Crystal record: Ce2SrPbO6 (R3)

This crystal was derived from CePbO3 (R3c; itself made from Al2O3 by substitution) by replacing 50% of the Pb by Sr in an ordered pattern.

Structure relaxed by PBEsol in the program VASP. Also run on that structure: the hybrid HSEsol (VASP) and r2SCAN+rVV10 (VASP). Relaxed separately: the machine-learned potential SevenNet-l3i5.

Computing times, on virtual CPUs of a shared server
Method | k-points | One run
PBEsol (VASP) | 5×5×5 | 6.4 min on 1 CPU
r2SCAN+rVV10 (VASP) | 5×5×5 | 7.5 min on 2 CPUs
HSEsol (VASP) | 3×3×3 | 7.9 min on 4 CPUs
SevenNet-l3i5 | n/a | under 1 s on 1 CPU
One run is the wall time to compute the 10-atom cell from scratch, at fixed geometry with those k-points, plus any analysis of its bands, orbitals and charges, which differs between methods.

Spin-orbit coupling is left out of the properties listed below, though the crystal holds Pb.

Property | Method and value
Band gap (eV) | PBEsol gives 1.91, HSEsol gives 3.55, r2SCAN+rVV10 gives 2.11
Formation energy (eV/atom) | PBEsol gives −2.855, SevenNet-l3i5 gives −2.804
Volume per atom (Å³) | PBEsol gives 16.11, SevenNet-l3i5 gives 16.81
Bulk modulus (GPa) | SevenNet-l3i5 gives 94
Harmonic-mean hole mass (m_e) | PBEsol gives 4.41, r2SCAN+rVV10 gives 3.86

In PBEsol the gap is nearly direct; the valence edge is mainly O p; the conduction edge is mainly Ce f.

At 0 K, SevenNet-l3i5 finds no imaginary vibration in a supercell of 80 atoms.

The crystal is trigonal, R3 (No. 146, hexagonal axes), with a = 6.096 Å, c = 15.019 Å. Its sites are O 9b (0.5974, 0.0214, 0.0909), 9b (0.3069, 0.0529, 0.2550); Ce 3a (0, 0, 0.8540), 3a (0, 0, 0.3541); Sr 3a (0, 0, 0.6247); Pb 3a (0, 0, 0.1294). Sr has 6 O at 2.50 to 2.64 Å; Ce has 6 O at 2.21 to 2.28 Å; Pb has 6 O at 2.56 to 2.59 Å.